Computed properties of Ga8As3PSb4 (R-3m)

Ga8As3PSb4 was built from Ga2PSb (C2/m; itself made from GaSb by substitution) by replacing 75% of the P by As in an ordered pattern.

Method
Structure relaxed by r2SCAN in the program VASP. Relaxed separately: the machine-learned potential MACE-MPA-0.

Computing times, on virtual CPUs of a shared Intel Xeon server
Method | k-points | One run
r2SCAN (VASP) | 6×6×5 | 3.6 min on 16 CPUs
MACE-MPA-0 | n/a | under 1 s on 1 CPU
One run is the wall time to compute the 16-atom cell from scratch, at fixed geometry with those k-points, plus any analysis of its bands, orbitals and charges, which differs between methods.

The formation energy's elemental references include orthorhombic P. The density of states is a broadened average over interpolated bands, and can be 20% or more from the value at the Fermi level itself.

Properties
Property | Method and value
Formation energy (eV/atom) | r2SCAN gives 0.009, MACE-MPA-0 gives −0.014
Volume per atom (Å³) | r2SCAN gives 20.96, MACE-MPA-0 gives 21.16
Bulk modulus (GPa) | MACE-MPA-0 gives 53
Density of states within 0.4 eV of E_F (states/eV per atom) | r2SCAN gives 0.41

It has no band gap in r2SCAN.

Stability
At 0 K, MACE-MPA-0 finds a vibration that is very soft or unstable. Its r2SCAN energy of mixing from Ga2PSb and Ga2AsSb in the C2/m structure is +3 meV/atom.

Structure
data_Ga8As3PSb4
_symmetry_space_group_name_H-M 'R-3m'
_symmetry_Int_Tables_number 166
_cell_length_a 7.6
_cell_length_b 7.6
_cell_length_c 20.113
_cell_angle_alpha 90
_cell_angle_beta 90
_cell_angle_gamma 120
loop_
_atom_site_label
_atom_site_fract_x
_atom_site_fract_y
_atom_site_fract_z
As1 0 0.5 0
P1 0 0 0
Ga1 0.1629 0.3258 0.0709
Ga2 0 0 0.2602
Sb1 0 0.5 0.5
Sb2 0 0 0.5